Relaxed structures: PtIn2

In PtIn2, one In atom in 16 was replaced by Na or Rh. All runs used one cell of 24 atoms, in which the atoms and the lattice relaxed.

PtIn2 (Fm-3m), relaxed in rev-vdW-DF2 (CP2K):
{"group": "Fm-3m", "cell": {"a": 6.464}, "sites": [["In", "8c", 0.25, 0.25, 0.25], ["Pt", "4a", 0, 0, 0]]}

Na substituting for In in PtIn2 (Fm-3m), 1 in 16, relaxed in r2SCAN (our DFT code):
{"group": "F-43m", "cell": {"a": 12.825}, "sites": [["In", "4b", 0, 0, 0.5], ["In", "4c", 0.25, 0.25, 0.25], ["In", "4d", 0.25, 0.25, 0.75], ["In", "24f", 0, 0, 0.2475], ["In", "24g", 0.0022, 0.25, 0.75], ["Na", "4a", 0, 0, 0], ["Pt", "16e", 0.1247, 0.1247, 0.6247], ["Pt", "16e", 0.129, 0.129, 0.129]]}

Na substituting for In in PtIn2 (Fm-3m), 1 in 16, relaxed in PBEsol (our DFT code):
{"group": "F-43m", "cell": {"a": 12.761}, "sites": [["In", "4b", 0, 0, 0.5], ["In", "4c", 0.25, 0.25, 0.25], ["In", "4d", 0.25, 0.25, 0.75], ["In", "24f", 0, 0, 0.2474], ["In", "24g", 0.0021, 0.25, 0.75], ["Na", "4a", 0, 0, 0], ["Pt", "16e", 0.1247, 0.1247, 0.6247], ["Pt", "16e", 0.129, 0.129, 0.129]]}

Na substituting for In in PtIn2 (Fm-3m), 1 in 16, relaxed in HSE06 (our DFT code):
{"group": "F-43m", "cell": {"a": 12.832}, "sites": [["In", "4b", 0, 0, 0.5], ["In", "4c", 0.25, 0.25, 0.25], ["In", "4d", 0.25, 0.25, 0.75], ["In", "24f", 0, 0, 0.2479], ["In", "24g", 0.0021, 0.25, 0.75], ["Na", "4a", 0, 0, 0], ["Pt", "16e", 0.1249, 0.1249, 0.6249], ["Pt", "16e", 0.129, 0.129, 0.129]]}

Na substituting for In in PtIn2 (Fm-3m), 1 in 16, relaxed in rev-vdW-DF2 (CP2K):
{"group": "F-43m", "cell": {"a": 12.94}, "sites": [["In", "4b", 0, 0, 0.5], ["In", "4c", 0.25, 0.25, 0.25], ["In", "4d", 0.25, 0.25, 0.75], ["In", "24f", 0, 0, 0.2468], ["In", "24g", 0.002, 0.25, 0.75], ["Na", "4a", 0, 0, 0], ["Pt", "16e", 0.1246, 0.1246, 0.6246], ["Pt", "16e", 0.1288, 0.1288, 0.1288]]}

Rh substituting for In in PtIn2 (Fm-3m), 1 in 16, relaxed in r2SCAN (our DFT code):
{"group": "F-43m", "cell": {"a": 12.737}, "sites": [["In", "4b", 0, 0, 0.5], ["In", "4c", 0.25, 0.25, 0.25], ["In", "4d", 0.25, 0.25, 0.75], ["In", "24f", 0, 0, 0.244], ["In", "24g", 0.0009, 0.25, 0.25], ["Pt", "16e", 0.1239, 0.1239, 0.1239], ["Pt", "16e", 0.1248, 0.1248, 0.6248], ["Rh", "4a", 0, 0, 0]]}

Rh substituting for In in PtIn2 (Fm-3m), 1 in 16, relaxed in PBEsol (our DFT code):
{"group": "F-43m", "cell": {"a": 12.673}, "sites": [["In", "4b", 0, 0, 0.5], ["In", "4c", 0.25, 0.25, 0.25], ["In", "4d", 0.25, 0.25, 0.75], ["In", "24f", 0, 0, 0.2441], ["In", "24g", 0.001, 0.25, 0.25], ["Pt", "16e", 0.1237, 0.1237, 0.1237], ["Pt", "16e", 0.1248, 0.1248, 0.6248], ["Rh", "4a", 0, 0, 0]]}

Rh substituting for In in PtIn2 (Fm-3m), 1 in 16, relaxed in HSE06 (our DFT code):
{"group": "F-43m", "cell": {"a": 12.737}, "sites": [["In", "4b", 0, 0, 0.5], ["In", "4c", 0.25, 0.25, 0.25], ["In", "4d", 0.25, 0.25, 0.75], ["In", "24f", 0, 0, 0.2436], ["In", "24g", 0.0011, 0.25, 0.25], ["Pt", "16e", 0.1239, 0.1239, 0.1239], ["Pt", "16e", 0.125, 0.125, 0.625], ["Rh", "4a", 0, 0, 0]]}

Rh substituting for In in PtIn2 (Fm-3m), 1 in 16, relaxed in rev-vdW-DF2 (CP2K):
{"group": "F-43m", "cell": {"a": 12.849}, "sites": [["In", "4b", 0, 0, 0.5], ["In", "4c", 0.25, 0.25, 0.25], ["In", "4d", 0.25, 0.25, 0.75], ["In", "24f", 0, 0, 0.2436], ["In", "24g", 0.0009, 0.25, 0.25], ["Pt", "16e", 0.1239, 0.1239, 0.1239], ["Pt", "16e", 0.1247, 0.1247, 0.6247], ["Rh", "4a", 0, 0, 0]]}
